Relaxed structures: In2Al5P4Sb3

The amount of Sn in In2Al5P4Sb3 was varied, by putting it in place of one In atom (next to 4 P) in cells of 70, 42 and 28 atoms. In each cell the atoms and the lattice relaxed.

In2Al5P4Sb3 (Cm), relaxed in r2SCAN+D3(BJ)-ATM:
{"group": "Cm", "cell": {"a": 13.768, "b": 4.136, "c": 12.416, "beta": 95.91}, "sites": [["Al", "2a", 0.0082, 0, 0.002], ["Al", "2a", 0.1516, 0, 0.5446], ["Al", "2a", 0.279, 0, 0.1653], ["Al", "2a", 0.3493, 0.5, 0.4221], ["Al", "2a", 0.4442, 0, 0.7273], ["In", "2a", 0.0611, 0.5, 0.2783], ["In", "2a", 0.2045, 0.5, 0.8616], ["P", "2a", 0.0281, 0.5, 0.9042], ["P", "2a", 0.1061, 0, 0.1714], ["P", "2a", 0.1814, 0.5, 0.4521], ["P", "2a", 0.3826, 0, 0.3304], ["Sb", "2a", 0.2548, 0, 0.734], ["Sb", "2a", 0.3264, 0.5, 0.0536], ["Sb", "2a", 0.4727, 0.5, 0.6032]]}

Sn substituting for In (next to 4 P) in In2Al5P4Sb3 (Cm), 10% Sn, spin-polarized, relaxed in r2SCAN:
70
Lattice="-1.2985 0 12.3935 6.9352 -10.3799 -0.0208 6.9352 10.3799 -0.0208" pbc="T T T"
Al 7.062 -6.222 -0.005
Al 7.056 -2.078 0.001
Al 0.102 0 0.011
Al 7.056 2.078 0.001
Al 7.062 6.222 -0.005
Sb 4.484 -6.214 0.633
Sb 11.398 0 0.616
Sb 4.484 6.214 0.633
Sb 4.472 -2.06 0.671
Sb 4.472 2.06 0.671
Al 3.664 -4.151 2.03
Al 10.64 -2.091 1.998
Al 10.64 2.091 1.998
Al 3.664 4.151 2.03
P 8.197 -6.227 2.096
P 8.256 -2.124 2.07
P 1.221 0 2.113
Al 3.608 0 2.055
P 8.256 2.124 2.07
P 8.197 6.227 2.096
In 7.427 -8.298 3.427
In 7.426 -4.16 3.43
Sn 7.389 0 3.38
In 7.426 4.16 3.43
In 7.427 8.298 3.427
P 4.876 -4.146 4.079
P 11.823 -2.082 4.057
P 4.691 0 4.149
P 11.823 2.082 4.057
P 4.876 4.146 4.079
Al 4.294 -6.223 5.214
Al 4.243 -2.09 5.244
Al 11.25 0 5.187
Al 4.243 2.09 5.244
Al 4.294 6.223 5.214
P 8.866 -4.152 5.581
P 1.894 -2.099 5.621
P 8.887 0 5.557
P 1.894 2.099 5.621
P 8.866 4.152 5.581
Al 8.304 -6.213 6.744
Al 8.324 -2.077 6.714
Al 1.395 0 6.749
Al 8.324 2.077 6.714
Al 8.304 6.213 6.744
Sb 12.716 0 7.436
Sb 5.757 -6.219 7.465
Sb 5.774 -2.076 7.453
Sb 5.774 2.076 7.453
Sb 5.757 6.219 7.465
Al 5.215 -8.304 8.991
Al 5.204 -4.144 8.997
Al 5.214 0 8.992
Al 5.204 4.144 8.997
Al 5.215 8.304 8.991
Sb 2.578 -4.146 9.1
Sb 9.521 -2.067 9.057
Sb 2.589 0 9.092
Sb 9.521 2.067 9.057
Sb 2.578 4.146 9.1
In 8.659 -4.142 10.641
In 8.646 0 10.642
In 8.659 4.142 10.641
In 1.727 -2.069 10.684
In 1.727 2.069 10.684
P 6.164 -8.303 11.178
P 6.167 -4.145 11.176
P 6.156 0 11.182
P 6.167 4.145 11.176
P 6.164 8.303 11.178

Sn substituting for In (next to 4 P) in In2Al5P4Sb3 (Cm), 10% Sn, spin-polarized, relaxed in PBEsol:
70
Lattice="-1.2833 0 12.3491 6.9012 -10.3563 -0.0158 6.9012 10.3563 -0.0158" pbc="T T T"
Al 7.027 -6.208 0.001
Al 7.021 -2.074 0.006
Al 0.105 0 0.014
Al 7.021 2.074 0.006
Al 7.027 6.208 0.001
Sb 4.454 -6.204 0.633
Sb 11.337 0 0.623
Sb 4.454 6.204 0.633
Sb 4.445 -2.058 0.669
Sb 4.445 2.058 0.669
Al 3.643 -4.145 2.033
Al 10.582 -2.083 2.01
Al 10.582 2.083 2.01
Al 3.643 4.145 2.033
P 8.151 -6.213 2.1
P 8.199 -2.12 2.079
P 1.216 0 2.115
Al 3.597 0 2.054
P 8.199 2.12 2.079
P 8.151 6.213 2.1
In 7.388 -8.28 3.413
In 7.385 -4.155 3.421
Sn 7.346 0 3.375
In 7.385 4.155 3.421
In 7.388 8.28 3.413
P 4.863 -4.14 4.073
P 11.775 -2.076 4.059
P 4.715 0 4.136
P 11.775 2.076 4.059
P 4.863 4.14 4.073
Al 4.278 -6.211 5.2
Al 4.238 -2.091 5.229
Al 11.198 0 5.179
Al 4.238 2.091 5.229
Al 4.278 6.211 5.2
P 8.838 0 5.538
P 8.822 -4.143 5.555
P 1.892 -2.093 5.584
P 1.892 2.093 5.584
P 8.822 4.143 5.555
Al 8.271 -6.199 6.712
Al 8.291 -2.074 6.687
Al 1.405 0 6.707
Al 8.291 2.074 6.687
Al 8.271 6.199 6.712
Sb 5.734 -6.206 7.444
Sb 5.752 -2.072 7.437
Sb 12.666 0 7.417
Sb 5.752 2.072 7.437
Sb 5.734 6.206 7.444
Al 5.207 -8.288 8.968
Al 5.191 -4.136 8.976
Sb 9.483 -2.06 9.027
Al 5.201 0 8.971
Sb 9.483 2.06 9.027
Al 5.191 4.136 8.976
Al 5.207 8.288 8.968
Sb 2.569 -4.136 9.064
Sb 2.58 0 9.056
Sb 2.569 4.136 9.064
In 8.622 -4.131 10.603
In 1.723 -2.064 10.643
In 8.609 0 10.608
In 1.723 2.064 10.643
In 8.622 4.131 10.603
P 6.142 -8.285 11.153
P 6.145 -4.136 11.151
P 6.134 0 11.157
P 6.145 4.136 11.151
P 6.142 8.285 11.153

Sn substituting for In (next to 4 P) in In2Al5P4Sb3 (Cm), 10% Sn, spin-polarized, relaxed in r2SCAN+D3(BJ)-ATM:
70
Lattice="-1.2927 0 12.3518 6.9072 -10.3395 -0.0204 6.9072 10.3395 -0.0204" pbc="T T T"
Al 7.034 -6.197 -0.005
Al 7.028 -2.07 0.001
Al 0.101 0 0.01
Al 7.028 2.07 0.001
Al 7.034 6.197 -0.005
Sb 4.465 -6.19 0.633
Sb 11.351 0 0.615
Sb 4.465 6.19 0.633
Sb 4.454 -2.053 0.67
Sb 4.454 2.053 0.67
Al 3.647 -4.136 2.026
Al 10.595 -2.082 1.996
Al 10.595 2.082 1.996
Al 3.647 4.136 2.026
P 8.162 -6.202 2.09
P 8.219 -2.114 2.063
P 1.214 0 2.106
Al 3.592 0 2.051
P 8.219 2.114 2.063
P 8.162 6.202 2.09
In 7.395 -8.265 3.415
In 7.393 -4.142 3.418
Sn 7.355 0 3.371
In 7.393 4.142 3.418
In 7.395 8.265 3.415
P 11.778 -2.074 4.046
P 11.778 2.074 4.046
P 4.859 -4.131 4.068
P 4.674 0 4.137
P 4.859 4.131 4.068
Al 4.278 -6.199 5.198
Al 4.228 -2.084 5.229
Al 11.206 0 5.172
Al 4.228 2.084 5.229
Al 4.278 6.199 5.198
P 8.851 0 5.537
P 8.831 -4.135 5.558
P 1.887 -2.092 5.599
P 1.887 2.092 5.599
P 8.831 4.135 5.558
Al 8.272 -6.187 6.718
Al 8.293 -2.068 6.689
Al 1.391 0 6.721
Al 8.293 2.068 6.689
Al 8.272 6.187 6.718
Sb 5.735 -6.194 7.439
Sb 5.753 -2.067 7.428
Sb 12.668 0 7.411
Sb 5.753 2.067 7.428
Sb 5.735 6.194 7.439
Al 5.198 -8.272 8.962
Al 5.186 -4.128 8.968
Sb 9.485 -2.058 9.024
Al 5.195 0 8.962
Sb 9.485 2.058 9.024
Al 5.186 4.128 8.968
Al 5.198 8.272 8.962
Sb 2.568 -4.13 9.066
Sb 2.578 0 9.058
Sb 2.568 4.13 9.066
In 8.625 -4.125 10.605
In 1.72 -2.061 10.648
In 8.611 0 10.606
In 1.72 2.061 10.648
In 8.625 4.125 10.605
P 6.138 -8.271 11.143
P 6.141 -4.129 11.141
P 6.13 0 11.146
P 6.141 4.129 11.141
P 6.138 8.271 11.143

Sn substituting for In (next to 4 P) in In2Al5P4Sb3 (Cm), 16.7% Sn, relaxed in r2SCAN:
42
Lattice="6.9415 -6.2342 -0.0275 6.9415 6.2342 -0.0275 -1.3116 0 12.398" pbc="T T T"
Al 7.071 -2.079 -0.016
Al 0.105 0 0.011
Al 7.071 2.079 -0.016
Sb 4.49 -2.053 0.649
Sb 11.41 0 0.612
Sb 4.49 2.053 0.649
Al 10.644 -2.093 1.992
Al 3.621 0 2.045
Al 10.644 2.093 1.992
P 8.255 -2.132 2.062
P 1.229 0 2.112
P 8.255 2.132 2.062
In 7.428 -4.162 3.426
Sn 7.402 0 3.374
In 7.428 4.162 3.426
P 4.884 -4.148 4.08
P 4.732 0 4.131
P 4.884 4.148 4.08
Al 4.253 -2.087 5.239
Al 11.246 0 5.178
Al 4.253 2.087 5.239
P 1.901 -2.093 5.614
P 8.882 0 5.566
P 1.901 2.093 5.614
Al 8.307 -2.07 6.722
Al 1.391 0 6.749
Al 8.307 2.07 6.722
Sb 12.72 0 7.423
Sb 5.76 -2.07 7.461
Sb 5.76 2.07 7.461
Al 5.211 -4.157 8.985
Al 5.199 0 9.004
Al 5.211 4.157 8.985
Sb 9.522 -2.077 9.057
Sb 2.572 0 9.097
Sb 9.522 2.077 9.057
In 8.659 0 10.632
In 1.715 -2.082 10.674
In 1.715 2.082 10.674
P 6.158 -4.157 11.172
P 6.171 0 11.179
P 6.158 4.157 11.172

Sn substituting for In (next to 4 P) in In2Al5P4Sb3 (Cm), 16.7% Sn, relaxed in PBEsol:
42
Lattice="6.9045 -6.2237 -0.0251 6.9045 6.2237 -0.0251 -1.3005 0 12.3402" pbc="T T T"
Al 7.034 -2.075 -0.012
Al 0.111 0 0.014
Al 7.034 2.075 -0.012
Sb 4.461 -2.051 0.647
Sb 11.348 0 0.614
Sb 4.461 2.051 0.647
Al 10.586 -2.088 1.995
Al 3.608 0 2.043
Al 10.586 2.088 1.995
P 8.201 -2.13 2.069
P 1.224 0 2.112
P 8.201 2.13 2.069
Sn 7.348 0 3.343
In 7.382 -4.16 3.409
In 7.382 4.16 3.409
P 4.866 -4.142 4.073
P 4.741 0 4.124
P 4.866 4.142 4.073
Al 4.242 -2.088 5.222
Al 11.182 0 5.154
Al 4.242 2.088 5.222
P 8.815 0 5.517
P 1.893 -2.087 5.575
P 1.893 2.087 5.575
Al 8.263 -2.067 6.674
Al 1.393 0 6.699
Al 8.263 2.067 6.674
Sb 5.733 -2.067 7.438
Sb 12.655 0 7.39
Sb 5.733 2.067 7.438
Al 5.193 -4.154 8.951
Sb 9.473 -2.072 9.008
Al 5.178 0 8.975
Sb 9.473 2.072 9.008
Al 5.193 4.154 8.951
Sb 2.557 0 9.051
In 1.706 -2.081 10.619
In 8.616 0 10.58
In 1.706 2.081 10.619
P 6.13 -4.15 11.134
P 6.145 0 11.143
P 6.13 4.15 11.134

Sn substituting for In (next to 4 P) in In2Al5P4Sb3 (Cm), 16.7% Sn, relaxed in r2SCAN+D3(BJ)-ATM:
42
Lattice="6.9136 -6.2106 -0.0286 6.9136 6.2106 -0.0286 -1.3086 0 12.3461" pbc="T T T"
Al 7.044 -2.07 -0.017
Al 0.106 0 0.011
Al 7.044 2.07 -0.017
Sb 4.474 -2.045 0.647
Sb 11.367 0 0.609
Sb 4.474 2.045 0.647
Al 10.602 -2.085 1.984
Al 3.606 0 2.039
Al 10.602 2.085 1.984
P 8.222 -2.124 2.054
P 1.224 0 2.104
P 8.222 2.124 2.054
In 7.394 -4.146 3.41
Sn 7.364 0 3.35
In 7.394 4.146 3.41
P 4.865 -4.132 4.066
P 4.716 0 4.12
P 4.865 4.132 4.066
Al 4.237 -2.081 5.219
Al 11.198 0 5.153
Al 4.237 2.081 5.219
P 8.838 0 5.529
P 1.892 -2.085 5.588
P 1.892 2.085 5.588
Al 8.271 -2.061 6.686
Al 1.384 0 6.715
Al 8.271 2.061 6.686
Sb 5.737 -2.062 7.431
Sb 12.667 0 7.388
Sb 5.737 2.062 7.431
Al 5.19 -4.142 8.947
Al 5.19 4.142 8.947
Sb 9.483 -2.069 9.012
Al 5.176 0 8.967
Sb 9.483 2.069 9.012
Sb 2.559 0 9.056
In 1.706 -2.075 10.63
In 8.623 0 10.586
In 1.706 2.075 10.63
P 6.13 -4.141 11.127
P 6.144 0 11.134
P 6.13 4.141 11.127

Sn substituting for In (next to 4 P) in In2Al5P4Sb3 (Cm), 25% Sn, relaxed in r2SCAN:
28
Lattice="6.9544 2.0867 -0.0361 0.0056 8.3283 -0.0007 -1.3259 4.1622 12.3847" pbc="T T T"
Al 0.126 4.155 0.018
Sb 4.52 2.079 0.632
Sb 4.491 6.257 0.65
Al 3.707 4.151 2.012
Al 3.679 8.349 2.026
P 1.313 4.101 2.092
P 1.302 8.406 2.075
Sn 0.459 6.253 3.377
In 0.481 2.087 3.462
P 4.885 4.162 4.075
P 4.76 8.326 4.128
Al 4.261 6.231 5.222
Al 4.268 10.42 5.228
P 1.903 6.23 5.59
P 1.912 10.422 5.609
Al 1.34 4.158 6.744
Al 1.383 8.331 6.73
Sb 5.784 10.418 7.44
Sb 5.753 6.241 7.453
Al 5.212 8.337 8.964
Al 5.206 12.488 8.983
Sb 2.567 4.168 9.074
Sb 2.585 8.328 9.071
In 1.715 10.409 10.649
In 1.717 6.252 10.657
P -0.781 6.253 11.178
P -0.779 10.401 11.198
Al -1.185 12.502 12.378

Sn substituting for In (next to 4 P) in In2Al5P4Sb3 (Cm), 25% Sn, relaxed in PBEsol:
28
Lattice="6.9176 2.0832 -0.0281 0.0037 8.3204 -0.0009 -1.3058 4.1583 12.3171" pbc="T T T"
Al 0.125 4.15 0.02
Sb 4.491 2.075 0.636
Sb 4.459 6.251 0.649
Al 3.687 4.147 2.013
Al 3.661 8.339 2.029
P 1.299 4.09 2.093
P 1.285 8.393 2.082
Sn 0.444 6.239 3.344
In 0.475 2.082 3.445
P 4.87 4.159 4.068
P 4.76 8.321 4.123
Al 4.247 6.224 5.199
Al 4.258 10.416 5.211
P 1.888 6.226 5.534
P 1.906 10.413 5.571
Al 1.337 4.158 6.688
Al 1.393 8.321 6.674
Sb 5.726 6.234 7.426
Sb 5.77 10.41 7.412
Al 5.202 8.331 8.929
Sb 2.558 4.166 9.018
Sb 2.581 8.317 9.018
Al 5.191 12.474 8.95
In 1.719 6.246 10.597
In 1.711 10.398 10.582
P -0.763 6.247 11.13
P -0.764 10.39 11.151
Al -1.165 12.489 12.312

Sn substituting for In (next to 4 P) in In2Al5P4Sb3 (Cm), 25% Sn, relaxed in r2SCAN+D3(BJ)-ATM:
28
Lattice="6.9248 2.0801 -0.0398 0.0069 8.2974 -0.0007 -1.3264 4.1466 12.3313" pbc="T T T"
Al 0.127 4.14 0.018
Sb 4.508 2.071 0.63
Sb 4.474 6.235 0.646
Al 3.692 4.136 2.003
Al 3.669 8.32 2.02
P 1.308 4.084 2.086
P 1.301 8.378 2.069
Sn 0.447 6.231 3.348
In 0.473 2.079 3.448
P 4.863 4.147 4.059
P 4.744 8.294 4.116
Al 4.236 6.207 5.197
Al 4.25 10.383 5.206
P 1.882 6.207 5.55
P 1.902 10.383 5.583
Al 1.325 4.144 6.705
Al 1.374 8.298 6.692
Sb 5.721 6.217 7.419
Sb 5.76 10.382 7.406
Al 5.189 8.307 8.923
Al 5.18 12.442 8.945
Sb 2.548 4.154 9.027
Sb 2.571 8.296 9.026
In 1.708 6.229 10.611
In 1.702 10.37 10.599
P -0.781 6.23 11.134
P -0.781 10.362 11.155
Al -1.179 12.457 12.324
